Relaxed structures: ZrSiO4

In ZrSiO4, every O atom was replaced by S or Se. Each began in the structure of ZrSiO4, and the atoms and the lattice relaxed within its symmetry.

ZrSiO4 (I41/a), relaxed in HSE06 (VASP):
{"group": "I4_1/a", "origin": 2, "cell": {"a": 4.73, "c": 10.489}, "sites": [["O", "16f", 0.1572, 0.4909, 0.7974], ["Si", "4a", 0, 0.25, 0.125], ["Zr", "4b", 0, 0.25, 0.625]]}

ZrSiS4 (I41/a), relaxed in PBEsol (VASP):
{"group": "I4_1/a", "origin": 2, "cell": {"a": 5.816, "c": 13.023}, "sites": [["S", "16f", 0.1729, 0.4827, 0.7898], ["Si", "4a", 0, 0.25, 0.125], ["Zr", "4b", 0, 0.25, 0.625]]}

ZrSiS4 (I41/a), relaxed in r2SCAN (VASP):
{"group": "I4_1/a", "origin": 2, "cell": {"a": 5.856, "c": 13.231}, "sites": [["S", "16f", 0.1697, 0.4832, 0.7923], ["Si", "4a", 0, 0.25, 0.125], ["Zr", "4b", 0, 0.25, 0.625]]}

ZrSiSe4 (I41/a), relaxed in PBEsol (VASP):
{"group": "I4_1/a", "origin": 2, "cell": {"a": 6.146, "c": 13.766}, "sites": [["Se", "16f", 0.1802, 0.4805, 0.7867], ["Si", "4a", 0, 0.25, 0.125], ["Zr", "4b", 0, 0.25, 0.625]]}

ZrSiSe4 (I41/a), relaxed in r2SCAN (VASP):
{"group": "I4_1/a", "origin": 2, "cell": {"a": 6.184, "c": 13.997}, "sites": [["Se", "16f", 0.176, 0.4814, 0.7903], ["Si", "4a", 0, 0.25, 0.125], ["Zr", "4b", 0, 0.25, 0.625]]}
